TaRu2Al2Ge (I4/mmm)

TaRu2Al2Ge was built from TaNi2Al3 (P4/mmm) by replacing 33.3% of the Al by Ge in an ordered pattern, then replacing Ni by Ru.

How was it computed?
We optimised the atoms and lattice with plane-wave r2SCAN in our DFT code, keeping the symmetry. For comparison we relaxed it with the hybrid HSE06 (our DFT code) and PBEsol (our DFT code).

Computing times, on virtual CPUs of a shared AMD EPYC server
Method | k-points | One run
r2SCAN (our DFT code) | 7×7×7 | 72 s on 1 CPU
r2SCAN (VASP) | 7×7×7 | not given
PBEsol (our DFT code) | 7×7×7 | 32 s on 1 CPU
MS0 (VASP) | 7×7×7 | not given
r2SCAN (our DFT code, second run) | 7×7×7 | 2 min on 2 CPUs
HISS+SOC (our DFT code) | 7×7×7 | 4.1 min on 16 CPUs
HSE06 (our DFT code) | 7×7×7 | 49 s on 8 CPUs
One run is the wall time to compute the 12-atom cell from scratch, at fixed geometry with those k-points, plus any analysis of its bands, orbitals and charges, which differs between methods.

HSE06 tends to make a metal's bands too wide and its moments too large, so a GGA is often nearer to measurement. The density of states is a broadened average over interpolated bands, and can be 20% or more from the value at the Fermi level itself.

Where are the atoms?
data_TaRu2Al2Ge
_symmetry_space_group_name_H-M 'I4/mmm'
_symmetry_Int_Tables_number 139
_cell_length_a 4.221
_cell_length_b 4.221
_cell_length_c 19.236
_cell_angle_alpha 90
_cell_angle_beta 90
_cell_angle_gamma 90
loop_
_atom_site_label
_atom_site_fract_x
_atom_site_fract_y
_atom_site_fract_z
Al1 0 0 0.5
Al2 0 0 0
Ge1 0 0 0.3489
Al3 0 0 0.1483
Ru1 0 0.5 0.0793
Ta1 0 0.5 0.25

What does the calculation predict?
Formation energy (eV/atom): r2SCAN gives −0.491, HSE06 gives −0.618, PBEsol gives −0.458
Volume per atom (Å³): r2SCAN gives 14.28, HSE06 gives 14.19, PBEsol gives 14.16
Bulk modulus (GPa): PBEsol gives 204
Density of states within 0.4 eV of E_F (states/eV per atom): r2SCAN gives 0.39, HSE06 gives 0.28, PBEsol gives 0.44
Shear modulus (GPa): PBEsol gives 101
Debye temperature from elasticity (K): PBEsol gives 436

It has no band gap in r2SCAN, and the states at the Fermi level are mainly Ru d and Ta d. It has none in HISS+SOC or HSE06 either.

What is known of its stability?
At 0 K, PBEsol finds no imaginary vibration at the zone centre.